Relaxed structures: W

In pure W, a fraction x of the W atoms was replaced by Ta. Every composition used one cell of 4 atoms, and the atoms and the lattice relaxed.

Ta3W (Fm-3m), relaxed in LDA (ABINIT):
{"group": "Fm-3m", "cell": {"a": 6.42}, "sites": [["Ta", "4b", 0, 0, 0.5], ["Ta", "8c", 0.25, 0.25, 0.25], ["W", "4a", 0, 0, 0]]}
